Relaxed structures: H3BOF4

Hydrostatic pressure was applied to H3BOF4. The atoms and the lattice relaxed at each pressure.

H3BOF4 (P-1), relaxed in r2SCAN+D3(BJ) (doubtful: two programs disagree under rVV10):
{"group": "P-1", "cell": {"a": 4.456, "b": 5.943, "c": 6.2, "alpha": 79.63, "beta": 80.01, "gamma": 85.86}, "sites": [["B", "2i", 0.4347, 0.7083, 0.2023], ["F", "2i", 0.2596, 0.5272, 0.3309], ["F", "2i", 0.2633, 0.8402, 0.0516], ["F", "2i", 0.2961, 0.3751, 0.9053], ["F", "2i", 0.4909, 0.8478, 0.3532], ["H", "2i", 0.041, 0.3373, 0.295], ["H", "2i", 0.1404, 0.8059, 0.8403], ["H", "2i", 0.2453, 0.8173, 0.571], ["O", "2i", 0.0699, 0.8039, 0.6963]]}

H3BOF4 (P-1), relaxed in rVV10 (doubtful: two programs disagree under rVV10):
{"group": "P-1", "cell": {"a": 4.521, "b": 5.975, "c": 6.27, "alpha": 79.1, "beta": 80.23, "gamma": 86.07}, "sites": [["B", "2i", 0.4323, 0.7068, 0.2037], ["F", "2i", 0.2584, 0.5215, 0.3317], ["F", "2i", 0.2608, 0.8407, 0.0522], ["F", "2i", 0.2985, 0.3741, 0.9028], ["F", "2i", 0.4858, 0.8462, 0.3562], ["H", "2i", 0.0465, 0.3332, 0.2934], ["H", "2i", 0.1402, 0.8076, 0.8414], ["H", "2i", 0.242, 0.8196, 0.5718], ["O", "2i", 0.0676, 0.8081, 0.6974]]}

H3BOF4 (P-1), relaxed in r2SCAN+D4:
{"group": "P-1", "cell": {"a": 4.457, "b": 5.953, "c": 6.202, "alpha": 79.65, "beta": 80.03, "gamma": 85.89}, "sites": [["B", "2i", 0.4344, 0.7084, 0.2023], ["F", "2i", 0.2592, 0.5276, 0.3307], ["F", "2i", 0.2632, 0.8401, 0.0517], ["F", "2i", 0.2965, 0.3749, 0.9052], ["F", "2i", 0.4907, 0.8475, 0.3533], ["H", "2i", 0.0408, 0.3377, 0.2948], ["H", "2i", 0.1404, 0.8056, 0.8404], ["H", "2i", 0.2451, 0.8168, 0.5712], ["O", "2i", 0.0701, 0.8033, 0.6965]]}

H3BOF4 (P-1), relaxed in HSE06+D3(BJ):
{"group": "P-1", "cell": {"a": 4.714, "b": 6.095, "c": 6.277, "alpha": 79.64, "beta": 80.16, "gamma": 88.39}, "sites": [["B", "2i", 0.4235, 0.7011, 0.2074], ["F", "2i", 0.257, 0.5152, 0.3233], ["F", "2i", 0.2737, 0.8231, 0.051], ["F", "2i", 0.3131, 0.3654, 0.8881], ["F", "2i", 0.4546, 0.8376, 0.3622], ["H", "2i", 0.0498, 0.3325, 0.2847], ["H", "2i", 0.149, 0.7961, 0.8451], ["H", "2i", 0.2317, 0.8108, 0.5772], ["O", "2i", 0.0729, 0.7997, 0.706]]}

H3BOF4 (P-1), at 1.5 GPa, relaxed in r2SCAN+D3(BJ) (doubtful: two programs disagree under rVV10):
{"group": "P-1", "cell": {"a": 4.272, "b": 5.88, "c": 6.099, "alpha": 79.47, "beta": 80.67, "gamma": 84.59}, "sites": [["B", "2i", 0.4413, 0.7109, 0.2019], ["F", "2i", 0.2558, 0.8498, 0.053], ["F", "2i", 0.2607, 0.5327, 0.3357], ["F", "2i", 0.2864, 0.3805, 0.9119], ["F", "2i", 0.4861, 0.1516, 0.6472], ["H", "2i", 0.0407, 0.3387, 0.3018], ["H", "2i", 0.1292, 0.8131, 0.8387], ["H", "2i", 0.2497, 0.8217, 0.5684], ["O", "2i", 0.0631, 0.8072, 0.6903]]}

H3BOF4 (P-1), at 1.5 GPa, relaxed in rVV10 (doubtful: two programs disagree under rVV10):
{"group": "P-1", "cell": {"a": 4.335, "b": 5.911, "c": 6.17, "alpha": 79.06, "beta": 80.73, "gamma": 84.77}, "sites": [["B", "2i", 0.4395, 0.7093, 0.2028], ["F", "2i", 0.255, 0.8496, 0.0527], ["F", "2i", 0.2595, 0.5277, 0.3364], ["F", "2i", 0.2876, 0.3803, 0.9095], ["F", "2i", 0.4914, 0.1523, 0.6451], ["H", "2i", 0.0462, 0.3349, 0.3007], ["H", "2i", 0.1301, 0.8141, 0.8393], ["H", "2i", 0.2465, 0.8242, 0.5684], ["O", "2i", 0.0609, 0.8111, 0.6911]]}

H3BOF4 (P-1), at 1.5 GPa, relaxed in r2SCAN+D4:
{"group": "P-1", "cell": {"a": 4.276, "b": 5.881, "c": 6.103, "alpha": 79.48, "beta": 80.65, "gamma": 84.61}, "sites": [["B", "2i", 0.4411, 0.7108, 0.2019], ["F", "2i", 0.2559, 0.8496, 0.053], ["F", "2i", 0.2607, 0.5326, 0.3356], ["F", "2i", 0.2867, 0.3803, 0.9117], ["F", "2i", 0.4867, 0.1516, 0.6473], ["H", "2i", 0.0407, 0.3386, 0.3017], ["H", "2i", 0.1295, 0.8129, 0.8386], ["H", "2i", 0.2495, 0.8216, 0.5684], ["O", "2i", 0.0634, 0.8071, 0.6904]]}

H3BOF4 (P-1), at 1.5 GPa, relaxed in HSE06+D3(BJ):
{"group": "P-1", "cell": {"a": 4.459, "b": 5.912, "c": 6.168, "alpha": 79.16, "beta": 80.55, "gamma": 86.12}, "sites": [["B", "2i", 0.4313, 0.7069, 0.2047], ["F", "2i", 0.2584, 0.5227, 0.3305], ["F", "2i", 0.2617, 0.8392, 0.0515], ["F", "2i", 0.2994, 0.3731, 0.9002], ["F", "2i", 0.483, 0.8455, 0.3572], ["H", "2i", 0.0486, 0.3325, 0.295], ["H", "2i", 0.1376, 0.8084, 0.841], ["H", "2i", 0.2393, 0.8203, 0.5712], ["O", "2i", 0.0659, 0.8077, 0.6965]]}

H3BOF4 (P-1), at 3 GPa, relaxed in r2SCAN+D3(BJ) (doubtful: two programs disagree under rVV10):
{"group": "P-1", "cell": {"a": 4.167, "b": 5.835, "c": 6.03, "alpha": 79.42, "beta": 81.01, "gamma": 84.03}, "sites": [["B", "2i", 0.446, 0.7117, 0.202], ["F", "2i", 0.253, 0.8544, 0.0536], ["F", "2i", 0.2616, 0.5349, 0.339], ["F", "2i", 0.2801, 0.384, 0.9152], ["F", "2i", 0.4719, 0.1516, 0.6469], ["H", "2i", 0.0421, 0.339, 0.306], ["H", "2i", 0.1226, 0.8165, 0.8382], ["H", "2i", 0.2517, 0.8248, 0.5669], ["O", "2i", 0.0585, 0.8094, 0.6871]]}

H3BOF4 (P-1), at 3 GPa, relaxed in rVV10 (doubtful: two programs disagree under rVV10):
{"group": "P-1", "cell": {"a": 4.222, "b": 5.873, "c": 6.097, "alpha": 79.1, "beta": 81.04, "gamma": 84.16}, "sites": [["B", "2i", 0.4447, 0.7102, 0.2026], ["F", "2i", 0.2526, 0.8542, 0.0529], ["F", "2i", 0.2604, 0.5309, 0.3397], ["F", "2i", 0.2804, 0.3843, 0.9133], ["F", "2i", 0.4764, 0.1521, 0.6452], ["H", "2i", 0.0471, 0.3359, 0.3053], ["H", "2i", 0.1235, 0.8171, 0.8385], ["H", "2i", 0.2488, 0.827, 0.5666], ["O", "2i", 0.0562, 0.8127, 0.6876]]}

H3BOF4 (P-1), at 3 GPa, relaxed in r2SCAN+D4:
{"group": "P-1", "cell": {"a": 4.171, "b": 5.836, "c": 6.032, "alpha": 79.43, "beta": 80.99, "gamma": 84.04}, "sites": [["B", "2i", 0.4458, 0.7117, 0.202], ["F", "2i", 0.2531, 0.8542, 0.0536], ["F", "2i", 0.2616, 0.5349, 0.3389], ["F", "2i", 0.2804, 0.3839, 0.9151], ["F", "2i", 0.4724, 0.1515, 0.6471], ["H", "2i", 0.042, 0.339, 0.3059], ["H", "2i", 0.1228, 0.8164, 0.8381], ["H", "2i", 0.2515, 0.8247, 0.5669], ["O", "2i", 0.0587, 0.8093, 0.6871]]}

H3BOF4 (P-1), at 3 GPa, relaxed in HSE06+D3(BJ):
{"group": "P-1", "cell": {"a": 4.304, "b": 5.851, "c": 6.086, "alpha": 79.18, "beta": 80.82, "gamma": 85.0}, "sites": [["B", "2i", 0.4378, 0.709, 0.2035], ["F", "2i", 0.257, 0.8466, 0.052], ["F", "2i", 0.2598, 0.5277, 0.3345], ["F", "2i", 0.2897, 0.3787, 0.9068], ["F", "2i", 0.4974, 0.1529, 0.6444], ["H", "2i", 0.0481, 0.3341, 0.3009], ["H", "2i", 0.1299, 0.8133, 0.8393], ["H", "2i", 0.2439, 0.8237, 0.5683], ["O", "2i", 0.0612, 0.8099, 0.6914]]}

H3BOF4 (P-1), at 4.5 GPa, relaxed in r2SCAN+D3(BJ) (doubtful: two programs disagree under rVV10):
{"group": "P-1", "cell": {"a": 4.095, "b": 5.798, "c": 5.975, "alpha": 79.39, "beta": 81.24, "gamma": 83.7}, "sites": [["B", "2i", 0.4495, 0.7121, 0.2022], ["F", "2i", 0.2514, 0.8575, 0.0539], ["F", "2i", 0.2621, 0.5362, 0.3416], ["F", "2i", 0.2757, 0.3866, 0.9174], ["F", "2i", 0.4618, 0.1516, 0.6466], ["H", "2i", 0.0438, 0.3392, 0.3089], ["H", "2i", 0.1178, 0.8186, 0.8381], ["H", "2i", 0.2526, 0.8272, 0.5659], ["O", "2i", 0.0549, 0.811, 0.685]]}

H3BOF4 (P-1), at 4.5 GPa, relaxed in rVV10 (doubtful: two programs disagree under rVV10):
{"group": "P-1", "cell": {"a": 4.143, "b": 5.84, "c": 6.039, "alpha": 79.13, "beta": 81.26, "gamma": 83.8}, "sites": [["B", "2i", 0.4485, 0.7108, 0.2027], ["F", "2i", 0.2512, 0.8573, 0.0531], ["F", "2i", 0.2609, 0.5329, 0.3422], ["F", "2i", 0.2757, 0.3872, 0.9158], ["F", "2i", 0.4655, 0.152, 0.6449], ["H", "2i", 0.0485, 0.3366, 0.3085], ["H", "2i", 0.1186, 0.8189, 0.8384], ["H", "2i", 0.25, 0.8292, 0.5654], ["O", "2i", 0.0525, 0.8139, 0.6853]]}

H3BOF4 (P-1), at 4.5 GPa, relaxed in r2SCAN+D4:
{"group": "P-1", "cell": {"a": 4.098, "b": 5.799, "c": 5.976, "alpha": 79.4, "beta": 81.23, "gamma": 83.71}, "sites": [["B", "2i", 0.4493, 0.7121, 0.2022], ["F", "2i", 0.2514, 0.8573, 0.0539], ["F", "2i", 0.2621, 0.5363, 0.3415], ["F", "2i", 0.276, 0.3865, 0.9174], ["F", "2i", 0.4622, 0.1516, 0.6467], ["H", "2i", 0.0436, 0.3393, 0.3089], ["H", "2i", 0.1178, 0.8185, 0.838], ["H", "2i", 0.2524, 0.8272, 0.5659], ["O", "2i", 0.0549, 0.8108, 0.685]]}

H3BOF4 (P-1), at 4.5 GPa, relaxed in HSE06+D3(BJ):
{"group": "P-1", "cell": {"a": 4.196, "b": 5.814, "c": 6.022, "alpha": 79.22, "beta": 81.05, "gamma": 84.35}, "sites": [["B", "2i", 0.4426, 0.7101, 0.203], ["F", "2i", 0.2543, 0.8514, 0.0524], ["F", "2i", 0.2603, 0.531, 0.3373], ["F", "2i", 0.2829, 0.3825, 0.911], ["F", "2i", 0.4829, 0.1526, 0.6449], ["H", "2i", 0.0481, 0.3354, 0.3047], ["H", "2i", 0.1243, 0.8163, 0.8386], ["H", "2i", 0.2469, 0.8259, 0.5666], ["O", "2i", 0.0575, 0.8112, 0.6883]]}

H3BOF4 (P-1), at 6 GPa, relaxed in r2SCAN+D3(BJ) (doubtful: two programs disagree under rVV10):
{"group": "P-1", "cell": {"a": 4.039, "b": 5.766, "c": 5.928, "alpha": 79.35, "beta": 81.4, "gamma": 83.48}, "sites": [["B", "2i", 0.4521, 0.7124, 0.2025], ["F", "2i", 0.2503, 0.8598, 0.0541], ["F", "2i", 0.2622, 0.5371, 0.3437], ["F", "2i", 0.2726, 0.3886, 0.919], ["F", "2i", 0.454, 0.1516, 0.6462], ["H", "2i", 0.0455, 0.3394, 0.3112], ["H", "2i", 0.1142, 0.8199, 0.8382], ["H", "2i", 0.253, 0.8292, 0.5651], ["O", "2i", 0.0518, 0.8122, 0.6835]]}

H3BOF4 (P-1), at 6 GPa, relaxed in rVV10 (doubtful: two programs disagree under rVV10):
{"group": "P-1", "cell": {"a": 4.081, "b": 5.815, "c": 5.988, "alpha": 79.15, "beta": 81.45, "gamma": 83.58}, "sites": [["B", "2i", 0.4514, 0.7112, 0.2029], ["F", "2i", 0.2503, 0.8596, 0.0533], ["F", "2i", 0.2606, 0.5346, 0.3445], ["F", "2i", 0.2722, 0.3894, 0.9175], ["F", "2i", 0.4568, 0.1521, 0.6444], ["H", "2i", 0.0499, 0.3371, 0.3111], ["H", "2i", 0.1144, 0.8202, 0.8386], ["H", "2i", 0.2505, 0.8312, 0.5647], ["O", "2i", 0.049, 0.8148, 0.6837]]}

H3BOF4 (P-1), at 6 GPa, relaxed in r2SCAN+D4:
{"group": "P-1", "cell": {"a": 4.041, "b": 5.768, "c": 5.929, "alpha": 79.37, "beta": 81.41, "gamma": 83.49}, "sites": [["B", "2i", 0.4519, 0.7124, 0.2024], ["F", "2i", 0.2504, 0.8596, 0.054], ["F", "2i", 0.2622, 0.5372, 0.3436], ["F", "2i", 0.2728, 0.3885, 0.9189], ["F", "2i", 0.4544, 0.1516, 0.6462], ["H", "2i", 0.0453, 0.3394, 0.3112], ["H", "2i", 0.1141, 0.8199, 0.8381], ["H", "2i", 0.2528, 0.8292, 0.5651], ["O", "2i", 0.0518, 0.8121, 0.6835]]}

H3BOF4 (P-1), at 6 GPa, relaxed in HSE06+D3(BJ):
{"group": "P-1", "cell": {"a": 4.119, "b": 5.78, "c": 5.968, "alpha": 79.25, "beta": 81.23, "gamma": 83.96}, "sites": [["B", "2i", 0.4462, 0.7108, 0.2029], ["F", "2i", 0.2528, 0.8547, 0.0526], ["F", "2i", 0.2606, 0.5331, 0.3398], ["F", "2i", 0.2783, 0.3854, 0.9139], ["F", "2i", 0.472, 0.1524, 0.6449], ["H", "2i", 0.0488, 0.3363, 0.3078], ["H", "2i", 0.1197, 0.8182, 0.8383], ["H", "2i", 0.2486, 0.8278, 0.5654], ["O", "2i", 0.0544, 0.8122, 0.686]]}
